SrCu2SiS4 (P-421m)

This crystal was built from SrCu2SiS4 (I-42m) by rearranging the Si and Cu atoms into a pattern of space group P-421m.

Structure relaxed by r2SCAN in the program VASP. Relaxed separately: PBEsol (VASP) and the machine-learned potential PET-OMat-S.

Computing times, on virtual CPUs of a shared AMD EPYC server
Method | k-points | One run
r2SCAN (VASP) | 6×6×4 | not given
r2SCAN (GPAW) | 6×6×4 | 7.9 min on 8 CPUs
PBEsol (VASP) | 6×6×4 | not given
mTASK (VASP) | 6×6×4 | not given
HSE06 (VASP) | 3×3×2 | not given
HSEsol (VASP) | 3×3×2 | not given
PET-OMat-S | n/a | under 1 s on 1 CPU
One run is the wall time to compute the 16-atom cell from scratch, at fixed geometry with those k-points, plus any analysis of its bands, orbitals and charges, which differs between methods.

A machine-learned potential finds that this structure, once disturbed, distorts and gains at least 49 meV per atom. The formation energy's elemental references include the S8 molecule. The density of states is a broadened average over interpolated bands, and can be 20% or more from the value at the Fermi level itself.

The crystal is tetragonal (P-421m). Its primitive cell in POSCAR format:
SrCu2SiS4
1.0
0 5.9933 0
5.9933 0 0
0 0 -9.2969
Cu S Si Sr
4 8 2 2
Direct
0 0 0.5087
0.5 0.5 0.9913
0 0.5 0.25
0.5 0 0.25
0.2251 0.2251 0.6486
0.6898 0.6898 0.1623
0.8102 0.1898 0.3377
0.2749 0.7251 0.8514
0.3102 0.3102 0.1623
0.7749 0.7749 0.6486
0.1898 0.8102 0.3377
0.7251 0.2749 0.8514
0.5 0 0.75
0 0.5 0.75
0 0 0.0583
0.5 0.5 0.4417

Property | r2SCAN | PBEsol | PET-OMat-S
Formation energy (eV/atom) | −0.693 | −0.623 | −0.592
Volume per atom (Å³) | 20.87 | 20.37 | 21.29
Density of states within 0.4 eV of E_F (states/eV per atom) | 0.52 | 0.52 | n/a

It has no band gap in r2SCAN, and the states at the Fermi level are mainly Cu d and S p.

A sample of this composition has been made, with a cell that fits P31 (Sun et al., 2020).

At 0 K, PET-OMat-S finds it unstable, with imaginary vibration at the zone centre (down to 167i cm⁻¹). In r2SCAN another ordering, of space group I-42m, lies 354 meV/atom lower.